Orthorhombic PbSnMgTe3 from first principles

This crystal was built from PbSnHgTe3 (Imm2; itself made from PbTe by substitution) by replacing Hg by Mg.

VASP relaxed the cell in r2SCAN, with PBE PAW potentials (Mg, Sn_d, Te, Pb_d), a 450 eV cutoff, Gaussian smearing of 0.1 eV. That geometry also served for the hybrid HSE06 (VASP). A copy was also relaxed with PBEsol (GPAW).

Computing times, on virtual CPUs of a shared Intel Xeon server
Method | k-points | One run
r2SCAN (VASP) | 8×8×8 | not given
PBEsol (GPAW) | 8×8×8 | 2.9 min on 6 CPUs
HSE06 (VASP) | 8×8×8 | not given
One run is the wall time to compute the 6-atom cell from scratch, at fixed geometry with those k-points, plus any analysis of its bands, orbitals and charges, which differs between methods. HSE06 (VASP) takes its exact exchange from every second k-point along each axis.

The HSE06 k-mesh misses a band edge, which was reached by a step of 0.18 eV along the r2SCAN bands. Spin-orbit coupling is left out of the properties listed below, though the crystal holds Pb and Te.

Method | Band gap (eV) | Formation energy (eV/atom) | Volume per atom (Å³)
r2SCAN | 0.28 | −0.559 | 31.40
HSE06 | 0.40 | n/a | n/a
PBEsol | 0.00 | −0.468 | 30.14

At 0 K, the machine-learned potential PET-OMat-S finds it unstable, with imaginary vibration at the zone centre (down to 38i cm⁻¹).

The crystal is orthorhombic (Imm2). Its primitive cell in JSON:
{"lattice_angstrom": [[-4.4335, 0.0, 0.0], [0.0, 6.3625, 0.0], [2.2168, -3.1813, -6.6795]], "species": ["Sn", "Te", "Te", "Te", "Mg", "Pb"], "fractional": [[0.6672, 0.1672, 0.3344], [0.9846, 0.9846, 0.9692], [0.6825, 0.6825, 0.3649], [0.328, 0.328, 0.6559], [0.3352, 0.8352, 0.6703], [0.0027, 0.5027, 0.0053]]}

Mg has 6 Te at 2.98 to 3.18 Å; Sn has 6 Te at 3.09 to 3.30 Å.